Crystal record: CrCdSTe (P3m1)

This crystal was built from CrMnSTe (P3m1; itself made from MnTe by substitution) by replacing Mn by Cd.

Method
Structure relaxed by PBEsol in the program VASP. Also run on that structure: LAK (VASP). Relaxed separately: the machine-learned potential SevenNet-l3i5.

Computing times, on virtual CPUs of a shared server
Method | k-points | One run
PBEsol (VASP) | 12×12×6 | 3.9 min on 1 CPU
LAK (VASP) | 12×12×6 | 10 min on 2 CPUs
SevenNet-l3i5 | n/a | under 1 s on 1 CPU
One run is the wall time to compute the 4-atom cell from scratch, at fixed geometry with those k-points, plus any analysis of its bands, orbitals and charges, which differs between methods.

The density of states is a broadened average over interpolated bands, and can be 20% or more from the value at the Fermi level itself. The formation energy's elemental references include the S8 molecule. The Fermi velocity is from interpolated bands, which at times puts it 10 to 20% too low. The spins were started parallel, and another order may lie lower.

Properties
Property | PBEsol | SevenNet-l3i5 | LAK
Formation energy (eV/atom) | −0.190 | −0.290 | n/a
Spin moment per atom (μB) | 0.86 | n/a | 0.97
Volume per atom (Å³) | 21.08 | 22.03 | n/a
Density of states at E_F (states/eV per atom) | 0.55 | n/a | 0.38
Mean Fermi velocity (10⁵ m/s) | 3.5 | n/a | 3.7

It has no band gap in PBEsol.

Stability
At 0 K, SevenNet-l3i5 finds almost no stiffness against one strain.

Structure
The crystal is trigonal (P3m1). Its primitive cell in extended XYZ format, in Å:
4
Lattice="3.8113 0 0 -1.9056 3.3007 0 0 0 6.7028" pbc="T T T"
S 0 2.2 1.994
Cr 0 0 3.135
Cd 0 0 0.18
Te 1.906 1.1 4.746